Relaxed structures: CaRh2GaSi

Films of CaRh2GaSi with (100) faces were cut to different thicknesses. Each has the bulk's composition, and bare surfaces. Indices refer to the conventional cell of the ordered crystal (P4/nmm). The in-plane lattice was held at the bulk's, and all atoms relaxed.

CaRh2GaSi (P4/nmm), relaxed in PBEsol:
{"group": "P4/nmm", "origin": 2, "cell": {"a": 4.103, "c": 10.017}, "sites": [["Ca", "2c", 0.25, 0.25, 0.7528], ["Ga", "2b", 0.25, 0.75, 0.5], ["Rh", "2a", 0.25, 0.75, 0], ["Rh", "2c", 0.25, 0.25, 0.3555], ["Si", "2c", 0.25, 0.25, 0.1208]]}

CaRh2GaSi (P4/nmm), relaxed in r2SCAN+SOC:
{"group": "P4/nmm", "origin": 2, "cell": {"a": 4.129, "c": 10.036}, "sites": [["Ca", "2c", 0.25, 0.25, 0.7525], ["Ga", "2b", 0.25, 0.75, 0.5], ["Rh", "2a", 0.25, 0.75, 0], ["Rh", "2c", 0.25, 0.25, 0.3557], ["Si", "2c", 0.25, 0.25, 0.1201]]}

The (100) surface of CaRh2GaSi (P4/nmm), 4.1 Å film, relaxed in r2SCAN:
10
Lattice="4.1292 0 0 0 10.036 0 0 0 15.0539" pbc="T T F"
Si 2.065 8.839 6.534
Ca 2.065 2.367 6.554
Ga 0.001 5.131 6.601
Rh 2.065 6.508 6.569
Rh 0.001 9.86 6.608
Rh 2.065 0.176 8.446
Si 0.001 1.197 8.52
Rh 0.001 3.528 8.485
Ga 2.065 4.906 8.453
Ca 0.001 7.669 8.5

The (100) surface of CaRh2GaSi (P4/nmm), 4.1 Å film, relaxed in PBEsol:
10
Lattice="4.1025 0 0 0 10.0181 0 0 0 15.0539" pbc="T T F"
Si 2.052 8.827 6.514
Ca 2.052 2.341 6.568
Ga 0.001 5.145 6.568
Rh 2.052 6.505 6.631
Rh 0.001 9.868 6.605
Rh 2.052 0.15 8.449
Rh 0.001 3.513 8.423
Si 0.001 1.191 8.54
Ga 2.052 4.873 8.486
Ca 0.001 7.677 8.486

The (100) surface of CaRh2GaSi (P4/nmm), 4.1 Å film, relaxed in r2SCAN+SOC:
10
Lattice="4.1291 0 0 0 10.0385 0 0 0 15.0539" pbc="T T F"
Si 2.065 8.841 6.533
Ca 2.065 2.368 6.554
Ga 0.001 5.132 6.601
Rh 2.065 6.51 6.569
Rh 0.001 9.863 6.608
Rh 2.065 0.175 8.446
Si 0.001 1.198 8.521
Rh 0.001 3.529 8.485
Ga 2.065 4.906 8.453
Ca 0.001 7.67 8.499

The (100) surface of CaRh2GaSi (P4/nmm), 6.2 Å film, relaxed in r2SCAN:
15
Lattice="4.1292 0 0 0 10.036 0 0 0 17.1078" pbc="T T F"
Rh 2.066 6.478 6.389
Ga 0.001 5.121 6.522
Si 2.066 8.787 6.492
Ca 2.066 2.485 6.618
Rh 0.001 9.849 6.646
Rh 2.066 0.007 8.554
Si 0.001 1.183 8.554
Rh 0.001 3.582 8.554
Ga 2.066 5.239 8.554
Ca 0.001 7.554 8.554
Ca 2.066 2.485 10.49
Rh 0.001 9.849 10.462
Ga 0.001 5.121 10.586
Si 2.066 8.787 10.616
Rh 2.066 6.478 10.718

The (100) surface of CaRh2GaSi (P4/nmm), 6.2 Å film, relaxed in PBEsol:
15
Lattice="4.1025 0 0 0 10.0181 0 0 0 17.1078" pbc="T T F"
Rh 2.052 6.464 6.403
Ga 0.001 5.112 6.522
Si 2.052 8.766 6.502
Ca 2.052 2.471 6.64
Rh 0.001 9.843 6.656
Rh 2.052 0.008 8.554
Si 0.001 1.196 8.554
Rh 0.001 3.581 8.554
Ga 2.052 5.223 8.554
Ca 0.001 7.537 8.554
Ca 2.052 2.471 10.468
Rh 0.001 9.843 10.452
Ga 0.001 5.112 10.586
Si 2.052 8.766 10.606
Rh 2.052 6.464 10.705

The (100) surface of CaRh2GaSi (P4/nmm), 6.2 Å film, relaxed in r2SCAN+SOC:
15
Lattice="4.1291 0 0 0 10.0385 0 0 0 17.1078" pbc="T T F"
Rh 2.065 6.479 6.388
Ga 0.001 5.122 6.524
Si 2.065 8.788 6.493
Ca 2.065 2.486 6.618
Rh 0.001 9.852 6.647
Rh 2.065 0.007 8.554
Si 0.001 1.184 8.554
Rh 0.001 3.583 8.554
Ga 2.065 5.24 8.554
Ca 0.001 7.555 8.554
Ca 2.065 2.486 10.49
Rh 0.001 9.852 10.461
Ga 0.001 5.122 10.584
Si 2.065 8.788 10.615
Rh 2.065 6.479 10.72

The (100) surface of CaRh2GaSi (P4/nmm), 8.2 Å film, relaxed in r2SCAN:
20
Lattice="4.1292 0 0 0 10.036 0 0 0 19.1618" pbc="T T F"
Ga 0.001 5.139 6.424
Ca 2.066 2.384 6.542
Rh 2.066 6.456 6.458
Si 2.066 8.758 6.56
Rh 0.001 9.809 6.671
Rh 0.001 3.581 8.419
Si 0.001 1.204 8.512
Ga 2.066 5.098 8.544
Ca 0.001 7.491 8.604
Rh 2.066 10.033 8.595
Rh 0.001 0.003 10.567
Ca 2.066 2.545 10.557
Ga 0.001 4.938 10.617
Rh 2.066 6.455 10.743
Si 2.066 8.832 10.65
Rh 2.066 0.227 12.49
Si 0.001 1.278 12.602
Ca 0.001 7.652 12.62
Rh 0.001 3.58 12.704
Ga 2.066 4.897 12.738

The (100) surface of CaRh2GaSi (P4/nmm), 8.2 Å film, relaxed in PBEsol:
20
Lattice="4.1025 0 0 0 10.0181 0 0 0 19.1618" pbc="T T F"
Ga 0.001 5.145 6.429
Rh 2.052 6.46 6.472
Ca 2.052 2.378 6.573
Si 2.052 8.756 6.571
Rh 0.001 9.827 6.684
Rh 0.001 3.587 8.423
Si 0.001 1.225 8.533
Ga 2.052 5.1 8.544
Rh 2.052 0.006 8.602
Ca 0.001 7.486 8.601
Ca 2.052 2.532 10.561
Ga 0.001 4.918 10.617
Si 2.052 8.793 10.629
Rh 0.001 10.012 10.559
Rh 2.052 6.431 10.738
Rh 2.052 0.191 12.477
Si 0.001 1.262 12.591
Ca 0.001 7.64 12.589
Rh 0.001 3.558 12.689
Ga 2.052 4.873 12.733

The (100) surface of CaRh2GaSi (P4/nmm), 8.2 Å film, relaxed in r2SCAN+SOC:
20
Lattice="4.1291 0 0 0 10.0385 0 0 0 19.1618" pbc="T T F"
Ga 0.001 5.141 6.424
Ca 2.066 2.385 6.542
Rh 2.066 6.458 6.457
Si 2.066 8.761 6.56
Rh 0.001 9.812 6.672
Rh 0.001 3.582 8.419
Si 0.001 1.205 8.512
Ga 2.066 5.099 8.544
Ca 0.001 7.494 8.604
Rh 2.066 10.036 8.595
Rh 0.001 0.003 10.566
Ca 2.066 2.545 10.558
Ga 0.001 4.939 10.618
Si 2.066 8.833 10.65
Rh 2.066 6.456 10.743
Rh 2.066 0.227 12.49
Si 0.001 1.278 12.602
Ca 0.001 7.654 12.62
Rh 0.001 3.58 12.705
Ga 2.066 4.898 12.738
